Relaxed structures: InVS2Se2

A uniaxial stress strained InVS2Se2 along [001]. Positive strain is tensile. Indices refer to the conventional cell of the ordered crystal (Cm). The atoms and the rest of the lattice relaxed, so that the only stress is the imposed one.

InVS2Se2 (Cm), +0.75% uniaxial strain along [001], spin-polarized, relaxed in PBE+D3(BJ) (VASP):
{"group": "Cm", "cell": {"a": 11.225, "b": 3.621, "c": 6.669, "beta": 104.38}, "sites": [["In", "2a", 0.022, 0.5, 0.5407], ["S", "2a", 0.1559, 0, 0.803], ["S", "2a", 0.3785, 0.5, 0.6045], ["Se", "2a", 0.1079, 0.5, 0.2104], ["Se", "2a", 0.3471, 0, 0.0406], ["V", "2a", 0.4866, 0.5, 0.9668]]}

InVS2Se2 (Cm), +1.5% uniaxial strain along [001], spin-polarized, relaxed in PBE+D3(BJ) (VASP):
{"group": "Cm", "cell": {"a": 11.218, "b": 3.613, "c": 6.718, "beta": 104.49}, "sites": [["In", "2a", 0.0222, 0.5, 0.5399], ["S", "2a", 0.1556, 0, 0.8035], ["S", "2a", 0.3788, 0.5, 0.6058], ["Se", "2a", 0.1077, 0.5, 0.2107], ["Se", "2a", 0.3469, 0, 0.0397], ["V", "2a", 0.4867, 0.5, 0.9664]]}

InVS2Se2 (Cm), +2.25% uniaxial strain along [001], spin-polarized, relaxed in PBE+D3(BJ) (VASP):
{"group": "Cm", "cell": {"a": 11.212, "b": 3.606, "c": 6.768, "beta": 104.57}, "sites": [["In", "2a", 0.0225, 0.5, 0.5393], ["S", "2a", 0.1554, 0, 0.804], ["S", "2a", 0.3792, 0.5, 0.6071], ["Se", "2a", 0.1074, 0.5, 0.2109], ["Se", "2a", 0.3467, 0, 0.0387], ["V", "2a", 0.4869, 0.5, 0.966]]}

InVS2Se2 (Cm), +2.25% uniaxial strain along [001], other dimensions held, spin-polarized, relaxed in PBE+D3(BJ) (VASP):
{"group": "Cm", "cell": {"a": 11.244, "b": 3.629, "c": 6.768, "beta": 104.59}, "sites": [["In", "2a", 0.0228, 0.5, 0.5404], ["S", "2a", 0.1553, 0, 0.8042], ["S", "2a", 0.3799, 0.5, 0.6068], ["Se", "2a", 0.1065, 0.5, 0.2107], ["Se", "2a", 0.3469, 0, 0.0376], ["V", "2a", 0.4867, 0.5, 0.9662]]}
